Relaxed structures from a DFT study of As on O's site in GeO2 (P3121)

They can include metastable forms and reference structures, such as a clean host or a free molecule. Learned potentials proposed many of the starting structures, and made any amorphous part.

A periodic cell (1 As, 24 Ge and 47 O atoms, net moment 1 μB), relaxed in HSE06:
72
Lattice="-4.9875 -8.6387 0 -9.9751 0 0 0 0 -11.3487" pbc="T T T"
Ge -8.682 -6.335 -11.333
O -9.33 -4.787 -10.852
O -4.169 -4.611 -10.925
O -1.706 -0.395 -10.852
O -6.769 -0.244 -10.926
O -8.804 -7.468 -10.004
O -13.725 -7.211 -9.955
O -11.287 -2.992 -10.013
O -6.021 -2.696 -9.97
Ge -12.69 -8.535 -9.489
Ge -10.277 -4.286 -9.472
Ge -5.142 -4.157 -9.537
Ge -2.698 -0.06 -9.457
O -3.702 -1.37 -8.953
O -8.71 -1.219 -8.977
O -11.25 -5.603 -8.912
As -7.034 -5.343 -8.941
O -6.688 -8.408 -8.05
O -11.673 -8.197 -8.114
O -4.122 -3.929 -8.128
O -9.32 -3.777 -8.108
Ge -3.559 -2.395 -7.556
Ge -8.62 -2.269 -7.595
Ge -11.076 -6.668 -7.546
Ge -6.122 -6.854 -7.431
O -6.994 -2.612 -7.07
O -4.446 -7.057 -6.989
O -9.421 -6.864 -7.046
O -1.94 -2.648 -6.997
O -11.944 -6.058 -6.167
O -4.471 -1.742 -6.223
O -9.44 -1.646 -6.195
O -6.902 -6.349 -5.924
Ge -13.583 -6.317 -5.653
Ge -11.063 -1.951 -5.653
Ge -6.109 -1.98 -5.704
Ge -8.602 -6.342 -5.592
O -4.274 -4.789 -5.161
O -6.729 -0.442 -5.179
O -9.153 -4.765 -5.12
O -1.734 -0.428 -5.144
O -8.863 -7.434 -4.262
O -13.701 -7.345 -4.254
O -11.158 -3.016 -4.282
O -6.251 -3.044 -4.332
Ge -10.159 -4.332 -3.765
Ge -5.244 -4.349 -3.781
Ge -7.705 -0.04 -3.795
Ge -2.748 -0.031 -3.788
O -3.72 -1.393 -3.353
O -11.211 -5.628 -3.287
O -8.725 -1.343 -3.273
O -6.301 -5.598 -3.203
O -11.704 -8.255 -2.426
O -6.757 -8.235 -2.412
O -9.172 -3.933 -2.385
O -4.241 -3.927 -2.418
Ge -11.114 -6.704 -1.924
Ge -6.156 -6.7 -1.864
Ge -8.572 -2.383 -1.884
Ge -3.607 -2.386 -1.935
O -9.484 -6.956 -1.39
O -1.97 -2.611 -1.405
O -4.515 -6.912 -1.341
O -6.93 -2.556 -1.349
O -11.964 -6.015 -0.573
O -4.432 -1.563 -0.642
O -7.026 -6.088 -0.48
O -9.448 -1.74 -0.524
Ge -6.057 -1.755 -0.065
Ge -3.622 -6.198 -0.026
Ge -1.126 -1.94 -0.042

A periodic cell (1 As, 24 Ge and 47 O atoms, charge -1), relaxed in HSE06:
72
Lattice="-4.9875 -8.6387 0 -9.9751 0 0 0 0 -11.3487" pbc="T T T"
Ge -8.471 -6.271 -11.118
O -4.192 -4.643 -10.923
O -6.749 -0.263 -10.912
O -9.347 -4.746 -10.843
O -1.715 -0.407 -10.839
O -8.897 -7.612 -10.031
O -13.736 -7.249 -10
O -11.323 -2.997 -10.037
O -6.039 -2.742 -9.98
Ge -5.253 -4.271 -9.554
Ge -12.699 -8.551 -9.498
Ge -10.305 -4.277 -9.472
Ge -2.732 -0.115 -9.438
O -3.713 -1.462 -8.973
O -8.716 -1.241 -8.993
O -11.263 -5.616 -8.926
As -7.149 -5.372 -8.945
O -11.708 -8.199 -8.107
O -4.206 -4.014 -8.142
O -6.729 -8.497 -8.016
O -9.472 -3.736 -8.044
Ge -11.097 -6.668 -7.553
Ge -3.631 -2.487 -7.576
Ge -8.663 -2.274 -7.593
Ge -6.186 -6.884 -7.508
O -4.496 -7.055 -7.025
O -9.457 -6.89 -7.023
O -2.023 -2.741 -6.97
O -7.045 -2.559 -7.035
O -11.981 -6.046 -6.192
O -4.511 -1.767 -6.25
O -9.505 -1.623 -6.215
O -6.903 -6.436 -5.936
Ge -3.655 -6.304 -5.702
Ge -1.143 -1.98 -5.684
Ge -6.141 -1.943 -5.686
Ge -8.592 -6.352 -5.6
O -4.288 -4.756 -5.212
O -1.798 -0.467 -5.168
O -9.124 -4.765 -5.129
O -6.689 -0.388 -5.141
O -13.666 -7.281 -4.258
O -11.145 -3.026 -4.291
O -6.265 -3.023 -4.32
O -8.863 -7.418 -4.242
Ge -10.11 -4.312 -3.764
Ge -5.243 -4.336 -3.816
Ge -2.758 -0.032 -3.793
Ge -12.614 -8.561 -3.742
O -6.259 -5.632 -3.283
O -3.74 -1.385 -3.342
O -11.109 -5.608 -3.209
O -8.668 -1.216 -3.228
O -6.713 -8.257 -2.453
O -11.582 -8.176 -2.398
O -9.1 -3.852 -2.429
O -4.237 -3.929 -2.447
Ge -6.112 -6.712 -1.92
Ge -3.601 -2.396 -1.939
Ge -8.538 -2.31 -1.885
Ge -10.952 -6.65 -1.81
O -4.455 -6.928 -1.412
O -1.953 -2.605 -1.433
O -6.901 -2.514 -1.357
O -9.343 -6.846 -1.244
O -6.911 -6.034 -0.551
O -4.401 -1.588 -0.626
O -11.942 -5.992 -0.537
O -9.449 -1.715 -0.525
Ge -3.618 -6.211 -0.057
Ge -1.128 -1.937 -0.051
Ge -6.024 -1.77 -0.041

A periodic cell (1 As, 24 Ge and 47 O atoms, charge +5), relaxed in DD-RSH-CAM:
72
Lattice="-4.9875 -8.6387 0 -9.9751 0 0 0 0 -11.3487" pbc="T T T"
O -3.756 -4.419 -10.887
O -6.855 -0.346 -10.857
O -9.094 -4.956 -10.832
O -1.583 -0.512 -10.776
Ge -4.327 -3.073 -10.108
O -8.618 -7.519 -9.957
O -13.703 -7.042 -10.01
O -11.029 -3.068 -9.986
O -6.167 -2.939 -9.976
Ge -10.061 -4.413 -9.552
Ge -12.807 -8.398 -9.525
Ge -2.598 -0.131 -9.483
O -3.54 -1.722 -9.151
O -8.874 -1.031 -9.004
O -11.076 -5.511 -8.775
O -8.8 -3.719 -8.461
As -6.554 -3.906 -8.416
O -4.625 -3.669 -8.3
O -11.766 -8.162 -8.198
O -1.941 -0.06 -7.901
Ge -8.775 -2.14 -7.741
Ge -11.185 -6.691 -7.531
Ge -3.652 -2.44 -7.462
O -7.003 -2.514 -7.287
O -9.655 -7.062 -6.876
O -2.114 -2.79 -6.883
O -4.702 -7.368 -6.704
Ge -6.339 -7.78 -6.576
O -12.211 -6.049 -6.326
O -9.601 -1.804 -6.31
O -4.588 -1.59 -6.345
O -7.168 -6.349 -6.179
Ge -6.154 -1.864 -5.698
Ge -8.798 -6.362 -5.582
Ge -3.739 -6.39 -5.613
Ge -11.144 -2.1 -5.612
O -4.424 -4.844 -5.263
O -6.919 -0.434 -5.251
O -9.351 -4.796 -5.183
O -1.74 -0.408 -5.239
O -6.281 -3.056 -4.511
O -8.778 -7.405 -4.213
O -13.683 -7.286 -4.155
O -11.218 -3.02 -4.201
Ge -5.288 -4.326 -3.862
Ge -10.248 -4.405 -3.758
Ge -7.737 -0.002 -3.756
Ge -7.68 -8.556 -3.635
O -8.735 -1.339 -3.352
O -11.167 -5.743 -3.249
O -6.287 -5.551 -3.219
O -3.642 -1.234 -3.105
O -6.482 -8.162 -2.51
O -9.228 -3.96 -2.461
O -4.3 -3.809 -2.542
O -11.665 -8.323 -2.439
Ge -8.647 -2.424 -2.039
Ge -11.027 -6.809 -1.901
Ge -6.012 -6.608 -1.883
Ge -3.591 -2.428 -1.881
O -7.007 -2.608 -1.474
O -4.383 -6.603 -1.371
O -9.425 -7.15 -1.345
O -2.055 -2.636 -1.207
O -9.392 -1.812 -0.611
O -6.924 -6.221 -0.483
O -11.796 -6.114 -0.525
O -4.606 -2.039 -0.311
Ge -6.399 -1.826 -0.131
Ge -8.549 -6.489 -0.03
Ge -13.434 -6.056 -0.048
Ge -10.963 -2.018 -0.002

A periodic cell (1 As, 24 Ge and 47 O atoms, charge +4, net moment 1 μB), relaxed in DD-RSH-CAM:
72
Lattice="-4.9875 -8.6387 0 -9.9751 0 0 0 0 -11.3487" pbc="T T T"
Ge -3.509 -6.065 -11.339
O -6.83 -0.251 -10.998
O -9.18 -4.944 -10.784
O -3.78 -4.437 -10.797
O -1.55 -0.522 -10.795
Ge -4.458 -3.076 -10.114
O -6.151 -2.776 -10.147
O -8.631 -7.537 -9.982
O -13.722 -7.136 -10.007
O -11.055 -3.06 -9.982
Ge -12.771 -8.497 -9.599
Ge -10.141 -4.425 -9.479
Ge -2.614 -0.16 -9.537
O -3.556 -1.723 -9.182
O -8.737 -1.214 -9.083
O -11.222 -5.588 -8.872
O -11.78 -8.229 -8.227
O -9.089 -3.873 -8.195
O -4.615 -3.628 -8.246
O -2.002 -0.081 -7.923
Ge -8.704 -2.273 -7.76
As -6.262 -4.25 -7.671
Ge -11.254 -6.726 -7.592
Ge -3.632 -2.353 -7.482
O -7.006 -2.593 -7.113
O -9.705 -7.028 -6.936
O -2.12 -2.777 -6.878
O -4.762 -7.285 -6.769
Ge -6.364 -7.814 -6.605
O -9.58 -1.706 -6.395
O -4.587 -1.516 -6.366
O -12.241 -6.095 -6.345
O -7.222 -6.41 -6.172
Ge -11.075 -2.098 -5.66
Ge -6.14 -1.81 -5.673
Ge -8.863 -6.395 -5.605
Ge -3.774 -6.388 -5.63
O -1.71 -0.412 -5.262
O -9.32 -4.816 -5.155
O -4.416 -4.834 -5.247
O -6.892 -0.373 -5.221
O -6.17 -2.962 -4.433
O -8.838 -7.473 -4.263
O -13.758 -7.302 -4.187
O -11.15 -3 -4.239
Ge -12.752 -8.616 -3.757
Ge -5.232 -4.282 -3.824
Ge -7.676 -8.562 -3.68
Ge -10.212 -4.381 -3.739
O -8.756 -1.323 -3.368
O -11.172 -5.692 -3.237
O -6.281 -5.474 -3.196
O -3.567 -1.285 -3.17
O -6.513 -8.101 -2.546
O -9.178 -3.935 -2.455
O -4.175 -3.842 -2.54
O -11.715 -8.256 -2.443
Ge -8.595 -2.391 -2.038
Ge -11.077 -6.756 -1.879
Ge -6.054 -6.561 -1.877
Ge -3.507 -2.425 -1.888
O -6.927 -2.485 -1.59
O -9.475 -7.097 -1.332
O -4.439 -6.59 -1.327
O -1.937 -2.634 -1.28
O -9.342 -1.806 -0.603
O -6.984 -6.182 -0.493
O -11.862 -6.052 -0.527
O -4.479 -1.971 -0.418
Ge -6.294 -1.757 -0.207
Ge -8.599 -6.444 -0.007
Ge -10.918 -2.04 -0.006

A periodic cell (1 As, 24 Ge and 47 O atoms, charge +2, net moment 1 μB), relaxed in DD-RSH-CAM:
72
Lattice="-4.9875 -8.6387 0 -9.9751 0 0 0 0 -11.3487" pbc="T T T"
Ge -8.566 -6.347 -11.302
O -4.316 -4.933 -11.12
O -9.085 -4.815 -10.769
O -1.752 -0.507 -10.817
O -6.606 -0.531 -10.682
O -6.417 -3.321 -10.399
Ge -5.815 -4.929 -10.286
O -13.673 -7.417 -10.173
O -11.085 -3.038 -10.012
O -8.592 -7.38 -9.948
Ge -10.114 -4.328 -9.469
Ge -7.722 -0.021 -9.489
Ge -2.681 -0.103 -9.435
O -11.119 -5.623 -8.984
O -8.758 -1.269 -8.933
O -3.743 -1.329 -8.88
O -6.62 -8.262 -8.16
O -11.921 -8.093 -8.069
O -9.146 -3.875 -8.114
O -4.29 -3.909 -8.027
As -5.705 -4.833 -7.713
Ge -11.158 -6.637 -7.608
Ge -8.651 -2.321 -7.586
Ge -3.694 -2.356 -7.515
O -4.743 -6.331 -7.117
O -9.609 -6.966 -6.97
O -2.09 -2.623 -6.981
O -7.033 -2.456 -7.019
Ge -6.053 -7.736 -6.633
O -12.035 -5.851 -6.334
O -9.59 -1.709 -6.27
O -4.557 -1.701 -6.189
O -7.082 -6.454 -6.064
Ge -3.617 -6.034 -5.707
Ge -11.154 -2.05 -5.656
Ge -8.741 -6.395 -5.613
Ge -6.179 -1.844 -5.648
O -1.823 -0.472 -5.157
O -6.772 -0.323 -5.165
O -9.159 -4.802 -5.145
O -4.338 -4.601 -5.123
O -13.761 -7.248 -4.514
O -8.891 -7.457 -4.263
O -11.172 -3.057 -4.297
O -6.31 -2.94 -4.326
Ge -12.747 -8.492 -3.841
Ge -10.088 -4.29 -3.787
Ge -7.779 -8.633 -3.724
Ge -5.294 -4.183 -3.733
O -11.064 -5.59 -3.263
O -8.809 -1.101 -3.31
O -6.266 -5.488 -3.159
O -3.649 -1.358 -3.205
O -11.739 -8.095 -2.506
O -9.108 -3.757 -2.497
O -6.786 -8.084 -2.434
O -4.259 -3.853 -2.417
Ge -8.598 -2.197 -1.993
Ge -10.968 -6.674 -1.947
Ge -6.044 -6.635 -1.91
Ge -3.572 -2.396 -1.83
O -6.945 -2.314 -1.565
O -4.424 -7.004 -1.52
O -9.353 -6.91 -1.364
O -1.959 -2.641 -1.327
O -11.858 -6.085 -0.598
O -9.452 -1.685 -0.592
O -4.466 -1.769 -0.507
O -6.829 -6.032 -0.367
Ge -13.479 -6.394 -0.183
Ge -6.118 -1.98 -0.099
Ge -11.038 -1.982 -0.014

A periodic cell (1 As, 24 Ge and 47 O atoms, charge +1), relaxed in DD-RSH-CAM:
72
Lattice="-4.9875 -8.6387 0 -9.9751 0 0 0 0 -11.3487" pbc="T T T"
Ge -8.704 -6.378 -11.306
Ge -3.802 -6.211 -11.212
O -1.868 -0.563 -11.072
O -6.827 -0.312 -10.904
O -9.243 -4.86 -10.717
O -4.545 -4.813 -10.604
O -11.221 -3.04 -10.072
O -8.675 -7.506 -10.004
O -6.117 -2.681 -9.928
O -13.867 -7.335 -9.753
Ge -2.638 -0.168 -9.596
Ge -12.611 -8.635 -9.429
Ge -10.233 -4.282 -9.439
Ge -5.371 -4.071 -9.238
O -8.671 -1.207 -8.861
O -11.241 -5.52 -8.824
O -3.645 -1.307 -8.842
O -6.281 -8.592 -8.511
Ge -5.29 -7.189 -8.391
As -7.064 -5.555 -8.364
O -11.601 -8.133 -8.161
O -9.199 -3.782 -8.142
O -4.159 -3.822 -8.047
Ge -11.07 -6.628 -7.52
Ge -8.588 -2.297 -7.53
Ge -3.53 -2.338 -7.475
O -4.305 -7.284 -7.006
O -9.448 -6.829 -7.027
O -6.954 -2.51 -7.047
O -1.934 -2.628 -6.945
O -7.083 -5.578 -6.58
O -11.977 -6.098 -6.167
O -9.429 -1.754 -6.152
O -4.459 -1.712 -6.173
Ge -8.542 -6.106 -5.754
Ge -13.593 -6.407 -5.678
Ge -6.077 -1.952 -5.662
Ge -11.037 -1.988 -5.609
O -4.333 -4.924 -5.21
O -1.678 -0.453 -5.178
O -9.331 -4.736 -5.108
O -6.681 -0.46 -5.069
O -8.443 -7.193 -4.438
O -6.212 -3.091 -4.388
O -13.706 -7.408 -4.293
O -11.188 -3.007 -4.237
Ge -7.632 -8.587 -3.86
Ge -5.207 -4.364 -3.832
Ge -7.707 -0.042 -3.752
Ge -10.245 -4.34 -3.703
O -8.673 -1.363 -3.253
O -3.705 -1.187 -3.316
O -6.203 -5.596 -3.182
O -11.297 -5.559 -3.101
O -6.697 -8.19 -2.474
O -4.225 -3.817 -2.538
O -11.827 -8.167 -2.36
O -9.188 -3.934 -2.407
Ge -3.628 -2.3 -2.005
Ge -6.179 -6.686 -1.859
Ge -8.58 -2.415 -1.901
Ge -11.274 -6.655 -1.776
O -2.047 -2.695 -1.452
O -9.669 -6.931 -1.25
O -6.978 -2.579 -1.315
O -4.615 -6.925 -1.176
O -4.501 -1.649 -0.659
O -9.497 -1.81 -0.581
O -7.103 -6.126 -0.519
O -12.155 -6.08 -0.38
Ge -11.127 -2.058 -0.139
Ge -6.094 -1.814 -0.062

A periodic cell (1 As, 24 Ge and 47 O atoms, net moment 1 μB), relaxed in DD-RSH-CAM:
72
Lattice="-4.9875 -8.6387 0 -9.9751 0 0 0 0 -11.3487" pbc="T T T"
Ge -8.687 -6.351 -11.331
O -4.168 -4.658 -10.899
O -6.764 -0.285 -10.897
O -9.332 -4.838 -10.82
O -1.707 -0.448 -10.822
O -8.755 -7.484 -10.03
O -13.682 -7.234 -9.986
O -11.249 -3.024 -10.048
O -5.968 -2.709 -10.009
Ge -12.669 -8.532 -9.49
Ge -10.256 -4.288 -9.472
Ge -5.116 -4.145 -9.547
Ge -2.681 -0.059 -9.458
O -11.211 -5.572 -8.875
As -6.987 -5.321 -8.924
O -3.665 -1.342 -8.921
O -8.665 -1.19 -8.944
O -4.114 -3.88 -8.164
O -6.688 -8.365 -8.078
O -11.671 -8.145 -8.145
O -9.317 -3.726 -8.147
Ge -3.57 -2.377 -7.558
Ge -8.63 -2.253 -7.598
Ge -11.087 -6.65 -7.544
Ge -6.138 -6.856 -7.413
O -4.491 -7.042 -6.954
O -9.468 -6.846 -7.008
O -7.038 -2.586 -7.04
O -1.985 -2.62 -6.965
O -4.517 -1.77 -6.258
O -11.99 -6.083 -6.198
O -9.484 -1.664 -6.231
O -6.947 -6.386 -5.942
Ge -11.07 -1.964 -5.654
Ge -6.121 -1.998 -5.705
Ge -8.618 -6.367 -5.586
Ge -13.594 -6.338 -5.65
O -9.151 -4.819 -5.082
O -4.275 -4.843 -5.125
O -6.726 -0.494 -5.145
O -1.73 -0.472 -5.113
O -6.21 -3.073 -4.367
O -8.83 -7.464 -4.284
O -13.659 -7.376 -4.285
O -11.11 -3.039 -4.318
Ge -10.139 -4.332 -3.763
Ge -5.227 -4.35 -3.781
Ge -7.682 -0.042 -3.792
Ge -2.728 -0.03 -3.788
O -11.169 -5.602 -3.252
O -3.679 -1.368 -3.326
O -6.26 -5.574 -3.173
O -8.682 -1.316 -3.24
O -11.7 -8.208 -2.456
O -4.243 -3.878 -2.451
O -6.756 -8.185 -2.446
O -9.17 -3.884 -2.416
Ge -11.12 -6.688 -1.923
Ge -6.168 -6.682 -1.865
Ge -8.583 -2.365 -1.883
Ge -3.617 -2.368 -1.939
O -9.526 -6.935 -1.353
O -2.015 -2.588 -1.375
O -4.561 -6.887 -1.308
O -6.974 -2.527 -1.317
O -4.476 -1.579 -0.681
O -12.009 -6.04 -0.607
O -9.494 -1.761 -0.558
O -7.068 -6.11 -0.514
Ge -6.064 -1.763 -0.071
Ge -3.632 -6.217 -0.028
Ge -1.138 -1.96 -0.042

A periodic cell (1 As, 24 Ge and 47 O atoms, charge -1), relaxed in DD-RSH-CAM:
72
Lattice="-4.9875 -8.6387 0 -9.9751 0 0 0 0 -11.3487" pbc="T T T"
Ge -8.575 -6.327 -11.225
O -4.194 -4.671 -10.882
O -6.734 -0.305 -10.888
O -9.344 -4.824 -10.817
O -1.693 -0.456 -10.794
O -8.823 -7.593 -10.064
O -11.282 -3.061 -10.078
O -13.683 -7.269 -10.018
O -5.945 -2.734 -9.989
Ge -12.67 -8.554 -9.507
Ge -10.266 -4.295 -9.468
Ge -5.205 -4.242 -9.515
Ge -2.682 -0.07 -9.427
O -8.659 -1.226 -8.981
O -11.208 -5.598 -8.885
As -7.067 -5.382 -8.947
O -3.658 -1.39 -8.943
O -4.132 -3.944 -8.171
O -11.705 -8.158 -8.137
O -9.443 -3.69 -8.092
O -6.725 -8.434 -8.011
Ge -3.601 -2.433 -7.587
Ge -8.657 -2.255 -7.603
Ge -6.188 -6.85 -7.464
Ge -11.106 -6.663 -7.548
O -4.529 -7.024 -6.973
O -9.501 -6.884 -6.984
O -7.077 -2.53 -7.009
O -2.029 -2.67 -6.95
O -4.535 -1.786 -6.287
O -9.524 -1.617 -6.262
O -12.015 -6.076 -6.216
O -6.949 -6.485 -5.922
Ge -3.652 -6.323 -5.683
Ge -11.099 -1.963 -5.683
Ge -6.129 -1.967 -5.699
Ge -8.615 -6.381 -5.594
O -4.263 -4.809 -5.151
O -9.132 -4.824 -5.094
O -6.686 -0.453 -5.112
O -1.772 -0.487 -5.127
O -6.21 -3.05 -4.362
O -8.854 -7.451 -4.262
O -13.639 -7.334 -4.29
O -11.081 -3.028 -4.331
Ge -12.628 -8.609 -3.765
Ge -10.1 -4.31 -3.768
Ge -5.217 -4.333 -3.805
Ge -2.743 -0.023 -3.797
O -3.681 -1.374 -3.333
O -11.113 -5.563 -3.194
O -6.218 -5.598 -3.242
O -8.647 -1.235 -3.197
O -6.734 -8.193 -2.477
O -4.242 -3.874 -2.461
O -9.103 -3.832 -2.456
O -11.638 -8.148 -2.445
Ge -6.144 -6.683 -1.912
Ge -11.044 -6.648 -1.854
Ge -3.605 -2.369 -1.944
Ge -8.552 -2.323 -1.87
O -1.993 -2.567 -1.399
O -9.473 -6.895 -1.26
O -4.54 -6.892 -1.341
O -6.95 -2.51 -1.302
O -4.452 -1.581 -0.684
O -12.014 -6.022 -0.585
O -7.05 -6.044 -0.618
O -9.489 -1.764 -0.545
Ge -3.647 -6.211 -0.031
Ge -1.139 -1.963 -0.035
Ge -6.023 -1.787 -0.038

A periodic cell (24 Ge and 48 O atoms), relaxed in DD-RSH-CAM:
72
Lattice="-4.9875 -8.6387 0 -9.9751 0 0 0 0 -11.3487" pbc="T T T"
O -9.231 -4.766 -10.816
O -4.212 -4.779 -10.791
O -6.706 -0.454 -10.796
O -1.747 -0.449 -10.823
O -13.711 -7.38 -10.054
O -8.714 -7.354 -10.044
O -11.202 -3.023 -10.026
O -6.211 -3.039 -10.045
Ge -12.699 -8.635 -9.479
Ge -7.712 -8.627 -9.488
Ge -10.211 -4.311 -9.48
Ge -5.213 -4.31 -9.476
O -11.214 -5.592 -8.941
O -6.215 -5.587 -8.93
O -8.696 -1.29 -8.936
O -3.72 -1.268 -8.938
O -11.759 -8.155 -8.122
O -6.746 -8.163 -8.145
O -9.251 -3.856 -8.129
O -4.262 -3.835 -8.126
Ge -6.148 -6.658 -7.588
Ge -11.141 -6.649 -7.587
Ge -8.639 -2.351 -7.585
Ge -3.652 -2.328 -7.585
O -9.536 -6.88 -7.033
O -4.547 -6.887 -7.021
O -7.044 -2.586 -7.008
O -2.054 -2.565 -7.019
O -12.028 -6.018 -6.257
O -7.042 -6.039 -6.258
O -9.53 -1.71 -6.264
O -4.554 -1.695 -6.265
Ge -8.646 -6.262 -5.701
Ge -3.655 -6.251 -5.697
Ge -6.149 -1.94 -5.689
Ge -1.156 -1.937 -5.697
O -9.25 -4.757 -5.152
O -4.267 -4.745 -5.153
O -6.769 -0.433 -5.16
O -1.758 -0.43 -5.151
O -8.722 -7.332 -4.358
O -13.697 -7.314 -4.346
O -11.199 -3 -4.349
O -6.206 -2.99 -4.33
Ge -12.7 -8.601 -3.805
Ge -7.714 -8.605 -3.806
Ge -10.202 -4.282 -3.804
Ge -5.219 -4.286 -3.798
O -6.224 -5.561 -3.251
O -3.713 -1.253 -3.252
O -11.209 -5.545 -3.236
O -8.714 -1.226 -3.233
O -11.699 -8.143 -2.486
O -6.736 -8.141 -2.472
O -9.203 -3.822 -2.485
O -4.234 -3.834 -2.464
Ge -11.112 -6.639 -1.915
Ge -6.13 -6.638 -1.915
Ge -8.613 -2.319 -1.912
Ge -3.625 -2.329 -1.917
O -9.502 -6.859 -1.375
O -4.521 -6.862 -1.372
O -2.02 -2.563 -1.363
O -7.007 -2.547 -1.363
O -11.999 -6.059 -0.565
O -7.012 -6.04 -0.567
O -9.503 -1.733 -0.564
O -4.51 -1.724 -0.572
Ge -8.621 -6.267 -0.023
Ge -3.631 -6.284 -0.021
Ge -6.114 -1.955 -0.021
Ge -1.136 -1.955 -0.019

A periodic cell (1 As, 24 Ge and 47 O atoms, charge +3), relaxed in HSE06:
72
Lattice="-4.9875 -8.6387 0 -9.9751 0 0 0 0 -11.3487" pbc="T T T"
Ge -8.587 -6.322 -11.301
Ge -10.991 -1.971 -11.34
O -4.339 -4.816 -11.007
O -6.594 -0.339 -10.864
O -9.126 -4.768 -10.788
O -1.668 -0.434 -10.83
O -6.409 -3.081 -10.401
Ge -5.94 -4.757 -10.299
O -13.703 -7.336 -10.027
O -8.551 -7.31 -9.876
O -11.143 -3.006 -9.942
Ge -7.691 -0.013 -9.555
Ge -10.187 -4.363 -9.463
Ge -2.682 -0.113 -9.47
O -8.698 -1.355 -9.077
O -11.222 -5.664 -8.996
O -3.765 -1.397 -9.022
O -11.816 -8.264 -8.091
O -9.125 -3.963 -8.107
O -6.696 -8.532 -8.027
O -4.45 -3.831 -7.994
As -6.01 -4.47 -7.696
Ge -8.636 -2.356 -7.686
Ge -11.219 -6.713 -7.61
Ge -3.66 -2.309 -7.56
O -6.922 -2.64 -7.137
O -9.619 -6.983 -6.994
O -2.068 -2.685 -6.982
O -4.668 -7.076 -6.82
Ge -6.26 -7.704 -6.605
O -12.109 -5.943 -6.321
O -9.498 -1.683 -6.328
O -4.512 -1.547 -6.246
O -7.153 -6.336 -6.05
Ge -11.076 -2.049 -5.699
Ge -6.124 -1.816 -5.68
Ge -8.85 -6.326 -5.603
Ge -3.668 -6.249 -5.612
O -1.637 -0.315 -5.258
O -9.27 -4.715 -5.16
O -4.437 -4.725 -5.249
O -6.897 -0.347 -5.247
O -6.285 -2.942 -4.38
O -8.927 -7.437 -4.253
O -13.701 -7.196 -4.168
O -11.179 -2.936 -4.243
Ge -5.26 -4.217 -3.783
Ge -12.723 -8.574 -3.749
Ge -7.734 -8.559 -3.728
Ge -10.173 -4.271 -3.722
O -3.506 -1.411 -3.389
O -11.166 -5.606 -3.258
O -8.837 -1.192 -3.299
O -6.293 -5.481 -3.164
O -11.599 -8.226 -2.467
O -4.168 -3.881 -2.484
O -6.733 -8.094 -2.405
O -9.134 -3.861 -2.41
Ge -8.576 -2.278 -1.956
Ge -11.005 -6.694 -1.909
Ge -6.002 -6.603 -1.882
Ge -3.484 -2.385 -1.922
O -6.871 -2.366 -1.662
O -4.398 -6.995 -1.414
O -9.344 -6.934 -1.375
O -1.87 -2.648 -1.356
O -4.385 -1.619 -0.646
O -11.851 -6.045 -0.529
O -9.357 -1.708 -0.51
O -6.84 -5.937 -0.36
Ge -6.056 -1.833 -0.221
Ge -13.496 -6.302 -0.058

A periodic cell (1 As, 24 Ge and 47 O atoms, charge -1), relaxed in HSE06:
72
Lattice="-4.9875 -8.6387 0 -9.9751 0 0 0 0 -11.3487" pbc="T T T"
Ge -8.557 -6.305 -11.205
O -4.195 -4.628 -10.909
O -6.748 -0.266 -10.92
O -9.347 -4.769 -10.848
O -1.694 -0.396 -10.823
O -8.894 -7.589 -10.044
O -13.727 -7.246 -9.986
O -11.323 -3.018 -10.04
O -6.009 -2.723 -9.956
Ge -12.693 -8.556 -9.504
Ge -10.295 -4.289 -9.469
Ge -5.234 -4.256 -9.513
Ge -2.706 -0.066 -9.427
O -3.696 -1.413 -8.974
O -8.705 -1.254 -9.008
O -11.25 -5.628 -8.92
As -7.12 -5.368 -8.935
O -11.707 -8.211 -8.107
O -4.147 -3.984 -8.142
O -6.721 -8.465 -7.995
O -9.457 -3.737 -8.047
Ge -11.092 -6.683 -7.551
Ge -3.596 -2.445 -7.586
Ge -8.645 -2.275 -7.599
Ge -6.159 -6.851 -7.485
O -4.472 -7.045 -7.012
O -9.449 -6.9 -7.024
O -1.99 -2.701 -6.978
O -7.028 -2.567 -7.045
O -4.492 -1.753 -6.251
O -11.962 -6.057 -6.182
O -9.478 -1.61 -6.221
O -6.902 -6.438 -5.912
Ge -13.613 -6.304 -5.689
Ge -11.093 -1.956 -5.681
Ge -6.12 -1.95 -5.699
Ge -8.592 -6.354 -5.6
O -4.256 -4.756 -5.187
O -1.769 -0.446 -5.154
O -9.134 -4.77 -5.131
O -6.695 -0.404 -5.149
O -13.683 -7.307 -4.263
O -11.129 -3.009 -4.292
O -6.25 -3.024 -4.329
O -8.875 -7.425 -4.247
Ge -12.651 -8.608 -3.766
Ge -10.122 -4.315 -3.769
Ge -5.231 -4.332 -3.808
Ge -2.758 -0.029 -3.795
O -3.718 -1.404 -3.359
O -6.254 -5.623 -3.276
O -11.155 -5.597 -3.23
O -8.687 -1.269 -3.238
O -11.641 -8.198 -2.414
O -6.734 -8.248 -2.442
O -9.112 -3.888 -2.419
O -4.24 -3.926 -2.43
Ge -11.029 -6.665 -1.852
Ge -6.131 -6.703 -1.916
Ge -3.597 -2.391 -1.938
Ge -8.545 -2.344 -1.875
O -4.493 -6.922 -1.373
O -1.952 -2.591 -1.423
O -9.42 -6.901 -1.288
O -6.909 -2.54 -1.338
O -11.969 -5.995 -0.551
O -6.995 -6.015 -0.589
O -4.412 -1.565 -0.649
O -9.448 -1.737 -0.517
Ge -3.636 -6.196 -0.034
Ge -1.129 -1.936 -0.034
Ge -6.021 -1.779 -0.036
